Relaxed structures: Mg2Sc3Pd4

The outermost plane of Sc on both faces of a (0001) film of Mg2Sc3Pd4 was replaced by Y, Zr or Hf. The film has 9 atoms in its cell. They relaxed, at the in-plane lattice that an earlier step gave it.

A (0001) film of Mg2Sc3Pd4, about 9 Å thick (on the ordered crystal's own axes), relaxed in PBEsol (our DFT code):
9
Lattice="4.5442 0 0 -2.2721 3.9354 0 0 0 20.1441" pbc="T T F"
Sc 0 2.624 6.499
Pd 0 0 7.362
Mg 2.272 1.312 8.201
Pd 0 2.624 9.119
Sc 0 0 10.072
Pd 2.272 1.312 11.025
Mg 0 2.624 11.943
Pd 0 0 12.782
Sc 2.272 1.312 13.645

A (0001) film of Mg2Sc3Pd4, about 9 Å thick (on the ordered crystal's own axes), relaxed in SOGGA (VASP):
9
Lattice="4.5442 0 0 -2.2721 3.9354 0 0 0 20.1441" pbc="T T F"
Sc 0 2.624 6.504
Pd 0 0 7.379
Mg 2.272 1.312 8.204
Pd 0 2.624 9.123
Sc 0 0 10.072
Pd 2.272 1.312 11.021
Mg 0 2.624 11.94
Pd 0 0 12.765
Sc 2.272 1.312 13.64

A (0001) film of Mg2Sc3Pd4, about 9 Å thick (on the ordered crystal's own axes), with Y for the outermost Sc, relaxed in PBEsol (our DFT code):
9
Lattice="4.5442 0 0 -2.2721 3.9354 0 0 0 20.1461" pbc="T T F"
Y 0 2.624 6.239
Pd 0 0 7.354
Mg 2.272 1.312 8.239
Pd 0 2.624 9.083
Sc 0 0 10.073
Pd 2.272 1.312 11.063
Mg 0 2.624 11.907
Pd 0 0 12.792
Y 2.272 1.312 13.907

A (0001) film of Mg2Sc3Pd4, about 9 Å thick (on the ordered crystal's own axes), with Y for the outermost Sc, relaxed in SOGGA (VASP):
9
Lattice="4.5442 0 0 -2.2721 3.9354 0 0 0 20.1461" pbc="T T F"
Y 0 2.624 6.25
Pd 0 0 7.37
Mg 2.272 1.312 8.241
Pd 0 2.624 9.086
Sc 0 0 10.073
Pd 2.272 1.312 11.06
Mg 0 2.624 11.905
Pd 0 0 12.776
Y 2.272 1.312 13.896

A (0001) film of Mg2Sc3Pd4, about 9 Å thick (on the ordered crystal's own axes), with Zr for the outermost Sc, relaxed in PBEsol (our DFT code):
9
Lattice="4.5442 0 0 -2.2721 3.9354 0 0 0 20.1461" pbc="T T F"
Zr 0 2.624 6.495
Pd 0 0 7.259
Mg 2.272 1.312 8.203
Pd 0 2.624 9.094
Sc 0 0 10.073
Pd 2.272 1.312 11.052
Mg 0 2.624 11.943
Pd 0 0 12.887
Zr 2.272 1.312 13.651

A (0001) film of Mg2Sc3Pd4, about 9 Å thick (on the ordered crystal's own axes), with Zr for the outermost Sc, relaxed in SOGGA (VASP):
9
Lattice="4.5442 0 0 -2.2721 3.9354 0 0 0 20.1461" pbc="T T F"
Zr 0 2.624 6.506
Pd 0 0 7.278
Mg 2.272 1.312 8.206
Pd 0 2.624 9.098
Sc 0 0 10.073
Pd 2.272 1.312 11.048
Mg 0 2.624 11.94
Pd 0 0 12.868
Zr 2.272 1.312 13.64

A (0001) film of Mg2Sc3Pd4, about 9 Å thick (on the ordered crystal's own axes), with Hf for the outermost Sc, relaxed in PBEsol (our DFT code):
9
Lattice="4.5442 0 0 -2.2721 3.9354 0 0 0 20.1461" pbc="T T F"
Hf 0 2.624 6.534
Pd 0 0 7.232
Mg 2.272 1.312 8.211
Pd 0 2.624 9.108
Sc 0 0 10.073
Pd 2.272 1.312 11.038
Mg 0 2.624 11.935
Pd 0 0 12.914
Hf 2.272 1.312 13.612

A (0001) film of Mg2Sc3Pd4, about 9 Å thick (on the ordered crystal's own axes), with Hf for the outermost Sc, relaxed in SOGGA (VASP):
9
Lattice="4.5442 0 0 -2.2721 3.9354 0 0 0 20.1461" pbc="T T F"
Hf 0 2.624 6.555
Pd 0 0 7.253
Mg 2.272 1.312 8.215
Pd 0 2.624 9.11
Sc 0 0 10.073
Pd 2.272 1.312 11.036
Mg 0 2.624 11.931
Pd 0 0 12.893
Hf 2.272 1.312 13.591
